Relaxed structures: Ta4NbW5

In Ta4NbW5, one Nb atom in 4 was replaced by Sn or Hf. All runs used one cell of 40 atoms, in which the atoms and the lattice relaxed.

Ta4NbW5 (P4/mmm), relaxed in r2SCAN+SOC:
{"group": "P4/mmm", "cell": {"a": 3.227, "c": 16.135}, "sites": [["Nb", "1a", 0, 0, 0], ["Ta", "2g", 0, 0, 0.2002], ["Ta", "2g", 0, 0, 0.4], ["W", "1d", 0.5, 0.5, 0.5], ["W", "2h", 0.5, 0.5, 0.0999], ["W", "2h", 0.5, 0.5, 0.3001]]}

Sn substituting for Nb in Ta4NbW5 (P4/mmm), 1 in 4, relaxed in r2SCAN:
{"group": "I4/mmm", "cell": {"a": 6.464, "c": 32.313}, "sites": [["Nb", "2b", 0, 0, 0.5], ["Nb", "4c", 0, 0.5, 0], ["Sn", "2a", 0, 0, 0], ["Ta", "4e", 0, 0, 0.099], ["Ta", "4e", 0, 0, 0.1995], ["Ta", "4e", 0, 0, 0.2991], ["Ta", "4e", 0, 0, 0.398], ["Ta", "8g", 0, 0.5, 0.1004], ["Ta", "8g", 0, 0.5, 0.2001], ["W", "8f", 0.25, 0.25, 0.25], ["W", "16m", 0.246, 0.246, 0.4492], ["W", "16m", 0.2495, 0.2495, 0.1501]]}

Sn substituting for Nb in Ta4NbW5 (P4/mmm), 1 in 4, relaxed in PBEsol:
{"group": "I4/mmm", "cell": {"a": 6.425, "c": 32.146}, "sites": [["Nb", "2b", 0, 0, 0.5], ["Nb", "4c", 0, 0.5, 0], ["Sn", "2a", 0, 0, 0], ["Ta", "4e", 0, 0, 0.0991], ["Ta", "4e", 0, 0, 0.1995], ["Ta", "4e", 0, 0, 0.2992], ["Ta", "4e", 0, 0, 0.3982], ["Ta", "8g", 0, 0.5, 0.1003], ["Ta", "8g", 0, 0.5, 0.2001], ["W", "8f", 0.25, 0.25, 0.25], ["W", "16m", 0.2457, 0.2457, 0.4492], ["W", "16m", 0.2495, 0.2495, 0.1501]]}

Sn substituting for Nb in Ta4NbW5 (P4/mmm), 1 in 4, relaxed in r2SCAN+SOC:
{"group": "I4/mmm", "cell": {"a": 6.464, "c": 32.323}, "sites": [["Nb", "2b", 0, 0, 0.5], ["Nb", "4c", 0, 0.5, 0], ["Sn", "2a", 0, 0, 0], ["Ta", "4e", 0, 0, 0.0992], ["Ta", "4e", 0, 0, 0.1997], ["Ta", "4e", 0, 0, 0.2992], ["Ta", "4e", 0, 0, 0.398], ["Ta", "8g", 0, 0.5, 0.1004], ["Ta", "8g", 0, 0.5, 0.2001], ["W", "8f", 0.25, 0.25, 0.25], ["W", "16m", 0.246, 0.246, 0.4492], ["W", "16m", 0.2495, 0.2495, 0.1501]]}

Hf substituting for Nb in Ta4NbW5 (P4/mmm), 1 in 4, relaxed in r2SCAN:
{"group": "I4/mmm", "cell": {"a": 6.461, "c": 32.319}, "sites": [["Hf", "2a", 0, 0, 0], ["Nb", "2b", 0, 0, 0.5], ["Nb", "4c", 0, 0.5, 0], ["Ta", "4e", 0, 0, 0.0999], ["Ta", "4e", 0, 0, 0.1999], ["Ta", "4e", 0, 0, 0.2997], ["Ta", "4e", 0, 0, 0.3994], ["Ta", "8g", 0, 0.5, 0.1004], ["Ta", "8g", 0, 0.5, 0.2002], ["W", "8f", 0.25, 0.25, 0.25], ["W", "16m", 0.2474, 0.2474, 0.4494], ["W", "16m", 0.2497, 0.2497, 0.1503]]}

Hf substituting for Nb in Ta4NbW5 (P4/mmm), 1 in 4, relaxed in PBEsol:
{"group": "I4/mmm", "cell": {"a": 6.425, "c": 32.104}, "sites": [["Hf", "2a", 0, 0, 0], ["Nb", "2b", 0, 0, 0.5], ["Nb", "4c", 0, 0.5, 0], ["Ta", "4e", 0, 0, 0.0999], ["Ta", "4e", 0, 0, 0.1999], ["Ta", "4e", 0, 0, 0.2998], ["Ta", "4e", 0, 0, 0.3995], ["Ta", "8g", 0, 0.5, 0.1003], ["Ta", "8g", 0, 0.5, 0.2001], ["W", "8f", 0.25, 0.25, 0.25], ["W", "16m", 0.2476, 0.2476, 0.4495], ["W", "16m", 0.2498, 0.2498, 0.1502]]}

Hf substituting for Nb in Ta4NbW5 (P4/mmm), 1 in 4, relaxed in r2SCAN+SOC:
{"group": "I4/mmm", "cell": {"a": 6.46, "c": 32.326}, "sites": [["Hf", "2a", 0, 0, 0], ["Nb", "2b", 0, 0, 0.5], ["Nb", "4c", 0, 0.5, 0], ["Ta", "4e", 0, 0, 0.0999], ["Ta", "4e", 0, 0, 0.2], ["Ta", "4e", 0, 0, 0.2997], ["Ta", "4e", 0, 0, 0.3994], ["Ta", "8g", 0, 0.5, 0.1005], ["Ta", "8g", 0, 0.5, 0.2002], ["W", "8f", 0.25, 0.25, 0.25], ["W", "16m", 0.2473, 0.2473, 0.4494], ["W", "16m", 0.2497, 0.2497, 0.1503]]}
